Relaxed structures: Co4Ni2Cu

The amount of Ag in Co4Ni2Cu was varied, by putting it in place of one Ni atom (site 3 of 4) in cells of 42 and 14 atoms. In each cell the atoms and the lattice relaxed.

Co4Ni2Cu (P3m1), spin-polarized, relaxed in HSE06 (doubtful):
{"group": "P3m1", "cell": {"a": 2.547, "c": 29.085}, "sites": [["Co", "1b", "1/3", "2/3", 0.1799], ["Co", "1b", "1/3", "2/3", 0.3234], ["Co", "1b", "1/3", "2/3", 0.4649], ["Co", "1b", "1/3", "2/3", 0.6063], ["Co", "1c", "2/3", "1/3", 0.3917], ["Co", "1c", "2/3", "1/3", 0.533], ["Co", "1c", "2/3", "1/3", 0.6741], ["Co", "1c", "2/3", "1/3", 0.9655], ["Cu", "1b", "1/3", "2/3", 0.7486], ["Cu", "1c", "2/3", "1/3", 0.8211], ["Ni", "1b", "1/3", "2/3", 0.0374], ["Ni", "1b", "1/3", "2/3", 0.8939], ["Ni", "1c", "2/3", "1/3", 0.1069], ["Ni", "1c", "2/3", "1/3", 0.2534]]}

Ag substituting for Ni (site 3 of 4) in Co4Ni2Cu (P3m1), 8.33% Ag, spin-polarized, relaxed in PBEsol:
{"group": "P31m", "cell": {"a": 4.281, "c": 28.231}, "sites": [["Ag", "1a", 0, 0, 0.2509], ["Co", "1a", 0, 0, 0.3944], ["Co", "1a", 0, 0, 0.535], ["Co", "1a", 0, 0, 0.6743], ["Co", "1a", 0, 0, 0.9651], ["Co", "2b", "1/3", "2/3", 0.395], ["Co", "2b", "1/3", "2/3", 0.5348], ["Co", "2b", "1/3", "2/3", 0.6743], ["Co", "2b", "1/3", "2/3", 0.9652], ["Co", "3c", 0, 0.6587, 0.176], ["Co", "3c", 0, 0.6598, 0.3258], ["Co", "3c", 0, 0.6666, 0.6057], ["Co", "3c", 0, 0.667, 0.4655], ["Cu", "1a", 0, 0, 0.8223], ["Cu", "2b", "1/3", "2/3", 0.8223], ["Cu", "3c", 0, 0.6667, 0.7481], ["Ni", "1a", 0, 0, 0.1069], ["Ni", "2b", "1/3", "2/3", 0.1062], ["Ni", "2b", "1/3", "2/3", 0.2508], ["Ni", "3c", 0, 0.6667, 0.8954], ["Ni", "3c", 0, 0.6671, 0.0349]]}

Ag substituting for Ni (site 3 of 4) in Co4Ni2Cu (P3m1), 25% Ag, spin-polarized, relaxed in PBEsol:
14
Lattice="2.501 0 0 -1.2505 2.166 0 0 0 28.5022" pbc="T T T"
Ni 0 1.444 0.859
Ni 1.251 0.722 2.864
Co 0 1.444 4.796
Ag 1.251 0.722 7.146
Co 0 1.444 9.498
Co 1.251 0.722 11.413
Co 0 1.444 13.404
Co 1.251 0.722 15.348
Co 0 1.444 17.336
Co 1.251 0.722 19.257
Cu 0 1.444 21.325
Cu 1.251 0.722 23.405
Ni 0 1.444 25.455
Co 1.251 0.722 27.408
